Relaxed structures: Ga6Al2P7As

In Ga6Al2P7As, every Ga atom was replaced by B or In. Each began in the structure of Ga6Al2P7As, and the atoms and the lattice relaxed within its symmetry.

B6Al2P7As (P3m1), relaxed in PBEsol (VASP):
{"group": "P3m1", "cell": {"a": 3.285, "c": 23.129}, "sites": [["Al", "1a", 0, 0, 0.6154], ["Al", "1b", "1/3", "2/3", 0.9941], ["As", "1a", 0, 0, 0.0557], ["B", "1a", 0, 0, 0.1461], ["B", "1a", 0, 0, 0.3718], ["B", "1a", 0, 0, 0.8647], ["B", "1b", "1/3", "2/3", 0.2584], ["B", "1b", "1/3", "2/3", 0.4854], ["B", "1b", "1/3", "2/3", 0.7514], ["P", "1a", 0, 0, 0.2861], ["P", "1a", 0, 0, 0.513], ["P", "1a", 0, 0, 0.7788], ["P", "1b", "1/3", "2/3", 0.1725], ["P", "1b", "1/3", "2/3", 0.3995], ["P", "1b", "1/3", "2/3", 0.6667], ["P", "1b", "1/3", "2/3", 0.8925]]}

In6Al2P7As (P3m1), relaxed in PBEsol (VASP):
{"group": "P3m1", "cell": {"a": 4.094, "c": 26.903}, "sites": [["Al", "1a", 0, 0, 0.6265], ["Al", "1b", "1/3", "2/3", 0.9958], ["As", "1a", 0, 0, 0.0247], ["In", "1a", 0, 0, 0.1227], ["In", "1a", 0, 0, 0.3778], ["In", "1a", 0, 0, 0.8745], ["In", "1b", "1/3", "2/3", 0.2503], ["In", "1b", "1/3", "2/3", 0.5052], ["In", "1b", "1/3", "2/3", 0.7469], ["P", "1a", 0, 0, 0.2833], ["P", "1a", 0, 0, 0.5384], ["P", "1a", 0, 0, 0.78], ["P", "1b", "1/3", "2/3", 0.1558], ["P", "1b", "1/3", "2/3", 0.4107], ["P", "1b", "1/3", "2/3", 0.6518], ["P", "1b", "1/3", "2/3", 0.9077]]}

In6Al2P7As (P3m1), held on the lattice of Ga6Al2P7As, relaxed in r2SCAN (VASP):
{"group": "P3m1", "cell": {"a": 3.865, "c": 25.488}, "sites": [["Al", "1a", 0, 0, 0.628], ["Al", "1b", "1/3", "2/3", 0.9965], ["As", "1a", 0, 0, 0.0239], ["In", "1a", 0, 0, 0.1213], ["In", "1a", 0, 0, 0.3774], ["In", "1a", 0, 0, 0.8742], ["In", "1b", "1/3", "2/3", 0.2494], ["In", "1b", "1/3", "2/3", 0.5054], ["In", "1b", "1/3", "2/3", 0.746], ["P", "1a", 0, 0, 0.2834], ["P", "1a", 0, 0, 0.5399], ["P", "1a", 0, 0, 0.7802], ["P", "1b", "1/3", "2/3", 0.1553], ["P", "1b", "1/3", "2/3", 0.4114], ["P", "1b", "1/3", "2/3", 0.6511], ["P", "1b", "1/3", "2/3", 0.9086]]}

In6Al2P7As (P3m1), held on the lattice of Ga6Al2P7As, relaxed in PBEsol (VASP):
{"group": "P3m1", "cell": {"a": 3.858, "c": 25.435}, "sites": [["Al", "1a", 0, 0, 0.6282], ["Al", "1b", "1/3", "2/3", 0.9965], ["As", "1a", 0, 0, 0.0242], ["In", "1a", 0, 0, 0.1215], ["In", "1a", 0, 0, 0.3775], ["In", "1a", 0, 0, 0.874], ["In", "1b", "1/3", "2/3", 0.2496], ["In", "1b", "1/3", "2/3", 0.5054], ["In", "1b", "1/3", "2/3", 0.7457], ["P", "1a", 0, 0, 0.2835], ["P", "1a", 0, 0, 0.5398], ["P", "1a", 0, 0, 0.78], ["P", "1b", "1/3", "2/3", 0.1555], ["P", "1b", "1/3", "2/3", 0.4114], ["P", "1b", "1/3", "2/3", 0.6509], ["P", "1b", "1/3", "2/3", 0.9083]]}
